Relaxed structures: Hf2N2ClBr

One point defect at a time was put into Hf2N2ClBr: N vacancy (site 2 of 2); Br vacancy; Hf vacancy (site 2 of 2). The perfect cell has 24 atoms. Its lattice was held, and the atoms relaxed.

A neutral N vacancy (site 2 of 2) in Hf2N2ClBr (R3m), 24-atom cell, spin-polarized, relaxed in PBE+D3(BJ) (VASP):
{"group": "R3m", "cell": {"a": 7.164, "c": 28.379}, "sites": [["Br", "3a", 0, 0, 0.1141], ["Br", "9b", 0.1708, 0.3417, 0.446], ["Cl", "3a", 0, 0, 0.8921], ["Cl", "9b", 0.002, 0.501, 0.8896], ["Hf", "3a", 0, 0, 0.3773], ["Hf", "3a", 0, 0, 0.6169], ["Hf", "9b", 0.0018, 0.5009, 0.3772], ["Hf", "9b", 0.1671, 0.3343, 0.955], ["N", "3a", 0, 0, 0.3022], ["N", "9b", 0.0049, 0.5025, 0.6965], ["N", "9b", 0.0086, 0.5043, 0.3028]]}

A neutral Br vacancy in Hf2N2ClBr (R3m), 24-atom cell, spin-polarized, relaxed in PBE+D3(BJ) (VASP):
{"group": "R3m", "cell": {"a": 7.164, "c": 28.379}, "sites": [["Br", "9b", 0.1677, 0.3355, 0.4481], ["Cl", "3a", 0, 0, 0.8901], ["Cl", "9b", 0.0038, 0.5019, 0.8898], ["Hf", "3a", 0, 0, 0.3787], ["Hf", "3a", 0, 0, 0.6189], ["Hf", "9b", 0.0054, 0.5027, 0.3758], ["Hf", "9b", 0.1674, 0.3348, 0.954], ["N", "3a", 0, 0, 0.3036], ["N", "3a", 0, 0, 0.6941], ["N", "9b", 0.0044, 0.5022, 0.6979], ["N", "9b", 0.1674, 0.3348, 0.6345]]}

A neutral Hf vacancy (site 2 of 2) in Hf2N2ClBr (R3m), 24-atom cell, spin-polarized, relaxed in PBE+D3(BJ) (VASP):
{"group": "R3m", "cell": {"a": 7.164, "c": 28.379}, "sites": [["Br", "3a", 0, 0, 0.1146], ["Br", "9b", 0.0007, 0.5003, 0.1139], ["Cl", "3a", 0, 0, 0.8867], ["Cl", "9b", 0.0042, 0.5021, 0.8918], ["Hf", "3a", 0, 0, 0.3774], ["Hf", "9b", 0.1673, 0.3347, 0.7108], ["Hf", "9b", 0.1698, 0.3395, 0.9502], ["N", "3a", 0, 0, 0.3028], ["N", "3a", 0, 0, 0.6986], ["N", "9b", 0.1669, 0.3338, 0.0296], ["N", "9b", 0.1796, 0.3591, 0.637]]}
